Triclinic Mg2Cd4Se3STe2 from first principles

This crystal was derived from MgCd2S2Te (Imm2; itself made from CdS by substitution) by replacing 75% of the S by Se in an ordered pattern.

How was it computed?
Our DFT code relaxed the cell in PBEsol, with our DFT code's soft PAW datasets, plane waves to 420 eV, Gaussian smearing of 0.02 eV. That geometry also served for the hybrid HSE06 (our DFT code).

Computing times, on virtual CPUs of a shared AMD EPYC server
Method | k-points | One run
PBEsol (our DFT code) | 4×4×4 | 3.2 min on 1 CPU
r2SCAN (our DFT code) | 4×4×4 | 2 min on 2 CPUs
HSE06 (our DFT code) | 2×2×2 | 1.9 min on 1 CPU
PBE0 (VASP) | 2×2×2 | not given
One run is the wall time to compute the 12-atom cell from scratch, at fixed geometry with those k-points, plus any analysis of its bands, orbitals and charges, which differs between methods.

Spin-orbit coupling is left out of the properties listed below, though the crystal holds Te. The formation energy's elemental references include the S8 molecule.

What does the calculation predict?
Method | Band gap (eV) | Formation energy (eV/atom) | Volume per atom (Å³) | Bulk modulus (GPa)
PBEsol | 0.96 | −0.693 | 28.84 | 48
HSE06 | 2.00 | n/a | n/a | n/a

In PBEsol the gap is direct in this ordered cell; the valence edge is mainly Te p and Se p. PBE0 typically makes a semiconductor's gap 0.5 eV too wide. The hybrid PBE0 in the program VASP disagrees on the band gap, giving 2.66 eV. r2SCAN in our DFT code disagrees on the formation energy, giving −0.900 eV/atom.

What is known of its stability?
At 0 K, PBEsol finds no imaginary vibration at the zone centre.

Where are the atoms?
The crystal is triclinic, P1 (No. 1), with a = 7.509 Å, b = 7.509 Å, c = 7.510 Å, α = 80.5°, β = 60.0°, γ = 70.7°. Its sites are Mg (0.489, 0.983, 0.986), (0.986, 0.487, 0.001); Se (0.211, 0.879, 0.331), (0.709, 0.376, 0.337), (0.042, 0.376, 0.668); S (0.543, 0.877, 0.666); Cd (0.332, 0.506, 0.347), (0.825, 0.003, 0.357), (0.189, 0.002, 0.653), (0.675, 0.517, 0.655); Te (0.376, 0.372, 0.998), (0.872, 0.875, 0.001).